Crystal record: Ag2NiCr3O8 (R-3m)

The starting structure is that of Li2CoMn3O8 (R-3m), with Mn replaced by Cr, Co replaced by Ni, and Li replaced by Ag.

Method
VASP relaxed the atoms and the lattice in PBE+U, with PBE PAW potentials (O, Cr_pv, Ni_pv, Ag), a 520 eV cutoff, Gaussian smearing of 0.05 eV, U = 3.7 eV on Cr d, U = 6.2 eV on Ni d and 5×5×5 k-points along the computed cell's own vectors. r2SCAN was run once at that geometry, with no U, from the same starting spins. Its potential for Cr has the 3p shell in the core. The spins are collinear and spin–orbit coupling is left out, so no moment has an orbital part. An atom's moment is the part within a sphere round it, so the atoms' moments needn't add up to the cell's. In a test, such moments on V to Ni lay typically 0.2 to 0.4 μB from measured ordered moments. In a test, a search of spin orders like the one below ended with antiparallel spins for three in four known antiferromagnets, and with parallel ones for seven in eight ferromagnets.

Computing times, on virtual CPUs of a shared Intel Xeon server
Method | k-points | Work | Runs | Total CPU time
PBE+U (VASP) | 5×5×5 | 1 cell of 14 atoms, relaxed | 16 | 6.9 h
r2SCAN (VASP) | 5×5×5 | 1 cell of 14 atoms, fixed geometry | 1 | 21 min
A total includes any relaxation, mostly from another method's geometry, and further runs for band edges, spin states, other properties or references, whose cells and meshes can differ.

In a metal, r2SCAN tends to overstate moments. The PBE+U formation energy is against the pure elements, each relaxed by the same method but with no U on Cr or Ni. It includes the fitted corrections of Wang et al. (2021) that the Materials Project uses: −0.687 eV for each O, −1.999 eV for each Cr and −2.541 eV for each Ni. In a test on known compounds, such values lay typically 0.05 eV per atom from measured enthalpies, and over 0.18 in one case of ten. It doesn't show whether the crystal is stable against other compounds.

Structure
The crystal is trigonal, R-3m (No. 166, hexagonal axes), with a = 6.099 Å, c = 15.338 Å. These and the sites are of the conventional cell, and the computed one has 14 atoms.

Element | Site | Position | Spin moment in PBE+U (μB) | Spin moment in r2SCAN (μB)
O | 6c | 0, 0, 0.2695 | −0.14 | −0.10
O | 18h | 0.1911, 0.3823, 0.0738 | −0.21 | −0.13
Cr | 9e | 0, 1/2, 0 | 2.84 | 2.67
Ni | 3b | 0, 0, 1/2 | 1.68 | 1.38
Ag | 6c | 0, 0, 0.1263 | −0.34 | −0.25

Results
Property | Method and value
Net spin moment of the 14-atom cell | PBE+U gives 8.00 μB, r2SCAN gives 7.99 μB
Formation energy | PBE+U gives −1.546 eV/atom
Volume | PBE+U gives 11.76 Å³ per atom

In PBE+U the state given has parallel spins, and no gap or one of under 0.1 eV. Its spins started with sizes of 4 μB on Cr and 1 μB on Ni. The crystal was first relaxed from a start with parallel spins, and two other patterns of signs were then tried at that geometry. The first state is the one given. The nearest other had antiparallel spins that cancel, and lay 56 meV per atom of Cr or Ni above it. An order that wasn't tried may lie lower. The relaxation kept the symmetry of the atoms and their starting spins. Any distortions of under 0.02 Å were then averaged out.